Orthorhombic V6Cr5Ga from first principles

V6Cr5Ga was derived from V6Cr5Al (Immm) by replacing Al by Ga.

The geometry is from r2SCAN (our DFT code, 500 eV cutoff) under symmetry constraints. Single-point runs followed with the hybrid HSE06 (our DFT code) and the hybrid HISS (our DFT code). Values from PBEsol (our DFT code) follow a separate relaxation.

Computing times, on virtual CPUs of a shared AMD EPYC server
Method | k-points | One run
r2SCAN (our DFT code) | 8×8×8 | 1.7 min on 1 CPU
r2SCAN (VASP) | 8×8×8 | not given
PBEsol (our DFT code) | 8×8×8 | 96 s on 1 CPU
r2SCAN (our DFT code, second run) | 8×8×8 | 98 s on 1 CPU
HISS (our DFT code) | 8×8×8 | 65 s on 16 CPUs
HSE06 (our DFT code) | 8×8×8 | 2.6 min on 16 CPUs
One run is the wall time to compute the 12-atom cell from scratch, at fixed geometry with those k-points, plus any analysis of its bands, orbitals and charges, which differs between methods.

The properties listed below are for a state with no moment on Cr. HSE06 tends to make a metal's bands too wide and its moments too large, so a GGA is often nearer to measurement. HISS tends to make a metal's bands too wide and its moments too large, so a GGA is often nearer to measurement. HISS is a doubly range-separated hybrid on PBE, with exact exchange only at middle range. The density of states is a broadened average over interpolated bands, and can be 20% or more from the value at the Fermi level itself.

Orthorhombic, Immm (No. 71), with a = 4.103 Å, b = 5.846 Å, c = 12.419 Å
Ga 2c (0, 0, 1/2)
V 4g (0, 0.235, 0), 8l (0, 0.256, 0.3296)
Cr 2b (1/2, 0, 0), 4i (0, 0, 0.1684), 4j (0, 1/2, 0.1608)

Property | Method and value
Formation energy (eV/atom) | r2SCAN gives −0.015, PBEsol gives −0.107
Volume per atom (Å³) | r2SCAN gives 12.41, PBEsol gives 12.17
Bulk modulus (GPa) | PBEsol gives 226
Density of states within 0.4 eV of E_F (states/eV per atom) | r2SCAN gives 0.86, HSE06 gives 0.64, PBEsol gives 0.88, HISS gives 0.61
Shear modulus (GPa) | PBEsol gives 72
Debye temperature from elasticity (K) | PBEsol gives 460
Highest phonon at Γ (cm⁻¹) | PBEsol gives 345

It has no band gap in r2SCAN, and the states at the Fermi level are mainly Cr d and V d. It has none in HISS or HSE06 either. The machine-learned potential SevenNet-0 has no result, as it relaxes the parent to another structure.

At 0 K, PBEsol finds no imaginary vibration at the zone centre.